Relaxed structures: InAl2B2As5

In InAl2B2As5, one As atom in 15 (site 3 of 5) was replaced by Ge or Sn. All runs used one cell of 30 atoms, in which the atoms and the lattice relaxed.

InAl2B2As5 (started in R3m), relaxed in mBEEF (VASP):
{"group": "Cm", "cell": {"a": 6.598, "b": 3.809, "c": 16.141, "beta": 97.83}, "sites": [["Al", "2a", 0.2009, 0, 0.6029], ["Al", "2a", 0.4947, 0.5, 0.9842], ["As", "2a", 0.0452, 0, 0.1352], ["As", "2a", 0.1421, 0.5, 0.9265], ["As", "2a", 0.2521, 0, 0.7565], ["As", "2a", 0.3483, 0.5, 0.5449], ["As", "2a", 0.4586, 0, 0.3757], ["B", "2a", 0.099, 0.5, 0.797], ["B", "2a", 0.3051, 0.5, 0.4153], ["In", "2a", 0.4041, 0, 0.2118]]}

InAl2B2As5 (started in R3m), relaxed in HSE06 (our DFT code):
{"group": "Cm", "cell": {"a": 6.591, "b": 3.806, "c": 16.177, "beta": 97.81}, "sites": [["Al", "2a", 0.2012, 0, 0.6033], ["Al", "2a", 0.495, 0.5, 0.9851], ["As", "2a", 0.0451, 0, 0.1354], ["As", "2a", 0.142, 0.5, 0.9263], ["As", "2a", 0.2523, 0, 0.757], ["As", "2a", 0.3482, 0.5, 0.5444], ["As", "2a", 0.4584, 0, 0.375], ["B", "2a", 0.099, 0.5, 0.7973], ["B", "2a", 0.3051, 0.5, 0.4152], ["In", "2a", 0.4037, 0, 0.2111]]}

InAl2B2As5 (R3m), relaxed in LDA (CP2K):
{"group": "R3m", "cell": {"a": 3.772, "c": 47.673}, "sites": [["Al", "3a", 0, 0, 0.0054], ["Al", "3a", 0, 0, 0.7988], ["As", "3a", 0, 0, 0.1518], ["As", "3a", 0, 0, 0.3582], ["As", "3a", 0, 0, 0.5411], ["As", "3a", 0, 0, 0.7477], ["As", "3a", 0, 0, 0.955], ["B", "3a", 0, 0, 0.195], ["B", "3a", 0, 0, 0.4013], ["In", "3a", 0, 0, 0.5954]]}

Ge substituting for As (site 3 of 5) in InAl2B2As5 (R3m), 1 in 15, relaxed in r2SCAN (our DFT code):
30
Lattice="-5.6974 -3.2889 0.0001 -5.6978 3.2896 0.0002 1.8997 -1.0968 -16.1525" pbc="T T T"
As -5.684 -1.089 -13.989
As -1.912 -1.089 -13.987
As -3.798 2.177 -13.989
In -7.58 -2.183 -12.704
In -3.798 -2.212 -12.704
In -5.713 1.106 -12.705
As -7.593 -2.191 -10.088
As -3.798 -2.197 -10.088
As -5.7 1.098 -10.088
B -3.798 0 -9.451
B -7.596 0 -9.427
B 0.001 0 -9.427
As -7.596 0 -7.354
Ge -3.798 0 -7.406
As 0 0 -7.354
Al -5.67 -1.08 -6.398
Al -1.927 -1.08 -6.399
Al -3.798 2.161 -6.398
As -9.496 -1.086 -3.931
As -5.706 -1.101 -3.931
As -1.892 -1.101 -3.931
B -7.595 -2.191 -3.272
B -3.798 -2.194 -3.272
B -5.699 1.098 -3.275
As -3.798 -2.191 -1.193
As -5.696 1.096 -1.198
As -1.901 1.096 -1.193
Al -7.596 0.001 -0.263
Al -3.8 0.001 -0.259
Al 0 -0.002 -0.263

Ge substituting for As (site 3 of 5) in InAl2B2As5 (R3m), 1 in 15, relaxed in PBEsol (our DFT code):
30
Lattice="-5.6571 -3.2663 0 -5.657 3.2661 -0.0001 1.8855 -1.0886 -16.1609" pbc="T T T"
As -5.639 -1.079 -13.993
As -1.903 -1.079 -13.989
As -3.771 2.157 -13.993
In -7.521 -2.164 -12.688
In -3.772 -2.203 -12.688
In -5.677 1.1 -12.689
As -7.54 -2.177 -10.078
As -3.771 -2.18 -10.078
As -5.658 1.089 -10.079
B -3.771 0 -9.476
B -7.542 0 -9.436
B 0 0 -9.436
As -7.542 0 -7.37
Ge -3.772 0 -7.435
As 0 -0.001 -7.37
Al -5.625 -1.071 -6.396
Al -1.919 -1.07 -6.396
Al -3.771 2.141 -6.396
As -9.428 -1.08 -3.928
As -5.665 -1.094 -3.928
As -1.879 -1.093 -3.928
B -3.772 -2.178 -3.286
B -5.658 1.089 -3.29
B -1.886 1.089 -3.286
As -3.772 -2.175 -1.214
As -5.655 1.088 -1.221
As -1.888 1.088 -1.214
Al -7.541 0.001 -0.259
Al -3.774 0.001 -0.253
Al 0 -0.002 -0.259

Ge substituting for As (site 3 of 5) in InAl2B2As5 (R3m), 1 in 15, relaxed in r2SCAN+D3(BJ) (our DFT code):
30
Lattice="-5.6669 -3.2714 0.0001 -5.6672 3.272 0.0002 1.8895 -1.0909 -16.0986" pbc="T T T"
As -5.653 -1.083 -13.945
As -1.902 -1.083 -13.943
As -3.777 2.166 -13.945
In -7.539 -2.171 -12.656
In -3.778 -2.2 -12.657
In -5.682 1.1 -12.657
As -7.552 -2.179 -10.053
As -3.777 -2.185 -10.053
As -5.669 1.092 -10.053
B -7.555 0 -9.396
B -3.778 0 -9.424
B 0.001 0 -9.397
Ge -3.778 0 -7.384
As -7.555 0 -7.33
As 0.001 0 -7.33
Al -5.638 -1.074 -6.374
Al -1.918 -1.074 -6.374
Al -3.778 2.148 -6.374
As -9.445 -1.081 -3.919
As -5.675 -1.095 -3.919
As -1.882 -1.095 -3.919
B -7.555 -2.18 -3.265
B -3.778 -2.182 -3.265
B -5.669 1.092 -3.268
As -3.778 -2.179 -1.192
As -5.666 1.09 -1.197
As -1.891 1.09 -1.192
Al -7.555 0.001 -0.26
Al -3.78 0.001 -0.256
Al 0 -0.002 -0.26

Ge substituting for As (site 3 of 5) in InAl2B2As5 (R3m), 1 in 15, relaxed in HSE06 (our DFT code):
30
Lattice="-5.6779 -3.2781 0.0002 -5.678 3.2782 0.0003 1.8933 -1.0931 -16.1626" pbc="T T T"
As -5.663 -1.085 -13.993
As -1.905 -1.085 -13.991
As -3.784 2.169 -13.993
In -7.553 -2.175 -12.709
In -3.786 -2.205 -12.709
In -5.694 1.102 -12.709
As -7.566 -2.184 -10.093
As -3.784 -2.19 -10.093
As -5.679 1.094 -10.094
B -3.784 -0.001 -9.475
B -7.569 -0.001 -9.439
B 0.001 -0.001 -9.439
As -7.57 0.001 -7.368
Ge -3.786 0.001 -7.428
As 0 -0.001 -7.368
Al -5.649 -1.078 -6.393
Al -1.921 -1.076 -6.393
Al -3.784 2.153 -6.393
As -9.463 -1.084 -3.924
As -5.686 -1.097 -3.924
As -1.886 -1.097 -3.924
B -7.57 -2.185 -3.276
B -3.786 -2.186 -3.276
B -5.679 1.093 -3.28
As -3.786 -2.183 -1.2
As -5.677 1.092 -1.206
As -1.895 1.092 -1.2
Al -7.57 0.001 -0.258
Al -3.788 0.001 -0.255
Al -0.001 -0.001 -0.259

Ge substituting for As (site 3 of 5) in InAl2B2As5 (R3m), 1 in 15, relaxed in LDA (CP2K):
30
Lattice="-5.621 -3.2456 0 -5.6207 3.2451 0 1.8736 -1.0817 -16.0166" pbc="T T T"
As -5.604 -1.072 -13.873
As -1.891 -1.072 -13.87
As -3.747 2.144 -13.873
In -7.474 -2.151 -12.574
In -3.748 -2.188 -12.574
In -5.64 1.093 -12.574
As -7.492 -2.163 -9.982
As -3.747 -2.166 -9.982
As -5.622 1.082 -9.983
B -3.747 0 -9.377
B -7.494 -0.001 -9.346
B 0.001 0 -9.346
Ge -3.748 0 -7.357
As -7.494 0 -7.292
As 0 -0.001 -7.292
Al -5.585 -1.062 -6.344
Al -1.91 -1.061 -6.344
Al -3.746 2.123 -6.344
As -9.368 -1.073 -3.899
As -5.628 -1.087 -3.899
As -1.867 -1.086 -3.899
B -3.748 -2.164 -3.261
B -5.621 1.082 -3.265
B -1.874 1.082 -3.261
As -3.748 -2.161 -1.2
As -5.619 1.081 -1.207
As -1.876 1.081 -1.2
Al -7.493 0.001 -0.266
Al -3.749 0.001 -0.261
Al 0 -0.002 -0.266

Sn substituting for As (site 3 of 5) in InAl2B2As5 (R3m), 1 in 15, relaxed in r2SCAN (our DFT code):
30
Lattice="-5.7312 -3.3071 0.0001 -5.7327 3.3098 0.0001 1.9113 -1.1035 -16.2515" pbc="T T T"
As -5.711 -1.09 -14.086
As -1.93 -1.091 -14.073
As -3.821 2.183 -14.086
In -7.616 -2.185 -12.829
In -3.824 -2.237 -12.829
In -5.755 1.117 -12.829
As -7.637 -2.2 -10.205
As -3.821 -2.211 -10.206
As -5.736 1.106 -10.205
B -3.821 0.001 -9.642
B -5.73 -3.307 -9.522
B -7.642 0.001 -9.522
As -5.729 -3.306 -7.433
As -7.642 0 -7.433
Sn -3.82 0 -7.422
Al -5.824 -1.153 -6.371
Al -1.819 -1.155 -6.373
Al -9.554 -0.995 -6.371
As -9.553 -1.069 -3.91
As -5.758 -1.117 -3.91
As -1.884 -1.117 -3.91
B -5.743 1.11 -3.255
B -7.631 -2.198 -3.249
B -3.82 -2.217 -3.249
As -3.821 -2.197 -1.173
As -5.726 1.101 -1.183
As -1.917 1.1 -1.173
Al -7.64 0.004 -0.256
Al 0 -0.003 -0.257
Al -3.825 0.003 -0.24

Sn substituting for As (site 3 of 5) in InAl2B2As5 (R3m), 1 in 15, relaxed in PBEsol (our DFT code):
30
Lattice="-5.6886 -3.2829 -0.0001 -5.6899 3.285 -0.0001 1.8964 -1.0949 -16.2697" pbc="T T T"
As -5.661 -1.078 -14.101
As -1.924 -1.078 -14.08
As -3.792 2.158 -14.101
In -7.551 -2.162 -12.823
In -3.798 -2.231 -12.823
In -5.718 1.112 -12.824
As -7.582 -2.185 -10.207
As -3.794 -2.193 -10.207
As -5.692 1.097 -10.208
B -3.793 0.001 -9.673
B -7.585 0.001 -9.544
B 0.001 0 -9.544
As -7.585 0 -7.461
Sn -3.792 0 -7.457
As 0.001 0 -7.461
Al -5.779 -1.145 -6.366
Al -1.807 -1.146 -6.366
Al -9.482 -0.989 -6.366
As -9.482 -1.064 -3.904
As -5.714 -1.108 -3.904
As -1.873 -1.108 -3.904
B -7.58 -2.184 -3.263
B -3.793 -2.195 -3.263
B -5.696 1.099 -3.27
As -3.793 -2.178 -1.193
As -5.682 1.091 -1.204
As -1.906 1.09 -1.193
Al -7.583 0.004 -0.253
Al -0.001 -0.003 -0.253
Al -3.797 0.003 -0.228

Sn substituting for As (site 3 of 5) in InAl2B2As5 (R3m), 1 in 15, relaxed in r2SCAN+D3(BJ) (our DFT code):
30
Lattice="-5.7 -3.2886 0.0001 -5.7019 3.292 0.0003 1.9013 -1.0977 -16.2003" pbc="T T T"
As -5.679 -1.083 -14.045
As -1.921 -1.084 -14.03
As -3.801 2.17 -14.045
In -7.573 -2.171 -12.783
In -3.804 -2.226 -12.783
In -5.725 1.112 -12.783
As -7.595 -2.187 -10.172
As -3.801 -2.199 -10.173
As -5.706 1.101 -10.172
B -3.801 0.001 -9.615
B -5.698 -3.288 -9.494
B -7.601 0.001 -9.494
As -5.697 -3.288 -7.411
As -7.601 -0.001 -7.411
Sn -3.798 0 -7.401
Al -5.793 -1.146 -6.347
Al -1.808 -1.149 -6.349
Al -9.503 -0.989 -6.347
As -9.501 -1.064 -3.897
As -5.726 -1.111 -3.897
As -1.875 -1.111 -3.898
B -7.591 -2.186 -3.242
B -3.799 -2.203 -3.242
B -5.71 1.104 -3.248
As -3.8 -2.185 -1.172
As -5.694 1.094 -1.181
As -1.907 1.093 -1.172
Al -7.598 0.004 -0.254
Al 0 -0.003 -0.255
Al -3.804 0.003 -0.237

Sn substituting for As (site 3 of 5) in InAl2B2As5 (R3m), 1 in 15, relaxed in mBEEF (VASP):
30
Lattice="-5.7158 -3.2979 0.0001 -5.7177 3.3011 0.0001 1.9063 -1.1006 -16.2146" pbc="T T T"
As -5.696 -1.087 -14.049
As -1.925 -1.088 -14.038
As -3.812 2.177 -14.049
In -7.595 -2.179 -12.798
In -3.813 -2.231 -12.799
In -5.741 1.115 -12.798
As -7.618 -2.195 -10.177
As -3.811 -2.203 -10.177
As -5.719 1.103 -10.177
B -3.811 0.001 -9.627
B -5.715 -3.298 -9.499
B -7.622 0.001 -9.499
As -5.714 -3.297 -7.413
As -7.622 0 -7.413
Sn -3.811 0.001 -7.411
Al -1.815 -1.151 -6.361
Al -5.809 -1.15 -6.359
Al -9.53 -0.991 -6.359
As -9.527 -1.067 -3.901
As -5.742 -1.114 -3.901
As -1.88 -1.114 -3.902
B -5.725 1.106 -3.251
B -7.613 -2.193 -3.244
B -3.81 -2.209 -3.244
As -3.81 -2.192 -1.173
As -5.71 1.098 -1.183
As -1.912 1.096 -1.173
Al -7.619 0.004 -0.258
Al 0 -0.004 -0.259
Al -3.814 0.003 -0.243

Sn substituting for As (site 3 of 5) in InAl2B2As5 (R3m), 1 in 15, relaxed in LDA (CP2K):
30
Lattice="-5.6533 -3.2632 0.0001 -5.6539 3.2643 0.0001 1.885 -1.0883 -16.1112" pbc="T T T"
As -5.627 -1.073 -13.966
As -3.769 2.145 -13.966
As -1.911 -1.072 -13.949
In -7.505 -2.151 -12.698
In -3.773 -2.216 -12.698
In -5.682 1.105 -12.698
As -7.534 -2.172 -10.1
As -3.77 -2.18 -10.1
As -5.656 1.09 -10.1
B -3.769 0 -9.556
B -7.538 0 -9.441
B 0.001 0 -9.441
As -5.652 -3.263 -7.372
As -7.538 -0.001 -7.372
Sn -3.768 0 -7.37
Al -5.732 -1.132 -6.315
Al -1.806 -1.133 -6.316
Al -9.423 -0.997 -6.315
As -9.422 -1.059 -3.875
As -5.677 -1.102 -3.875
As -1.861 -1.101 -3.875
B -7.532 -2.172 -3.236
B -3.769 -2.182 -3.236
B -5.659 1.092 -3.243
As -3.769 -2.167 -1.179
As -5.646 1.084 -1.189
As -1.892 1.084 -1.179
Al -7.535 0.002 -0.259
Al 0 -0.003 -0.259
Al -3.772 0.002 -0.238
